Relaxed structures: Mg3ZnSi2O8

In Mg3ZnSi2O8, a fraction x of the Si atoms was replaced by Ge. Every composition used one cell of 14 atoms with 2 of these sites, and the atoms and the lattice relaxed.

Mg3ZnSi2O8 (P-3m1), relaxed in vdW-DF (SIESTA):
{"group": "P-3m1", "cell": {"a": 6.085, "c": 4.872}, "sites": [["Mg", "3f", 0, 0.5, 0.5], ["O", "2d", "1/3", "2/3", 0.2649], ["O", "6i", 0.1895, 0.379, 0.774], ["Si", "2d", "1/3", "2/3", 0.9282], ["Zn", "1a", 0, 0, 0]]}

Mg3ZnSiGeO8 (P3m1), relaxed in vdW-DF (SIESTA):
{"group": "P3m1", "cell": {"a": 6.131, "c": 4.973}, "sites": [["Ge", "1b", "1/3", "2/3", 0.9403], ["Mg", "3d", 0.5022, 0.0044, 0.5026], ["O", "1b", "1/3", "2/3", 0.2963], ["O", "1c", "2/3", "1/3", 0.74], ["O", "3d", 0.1812, 0.3625, 0.7617], ["O", "3d", 0.3814, 0.1907, 0.2238], ["Si", "1c", "2/3", "1/3", 0.0725], ["Zn", "1a", 0, 0, 0.9862]]}
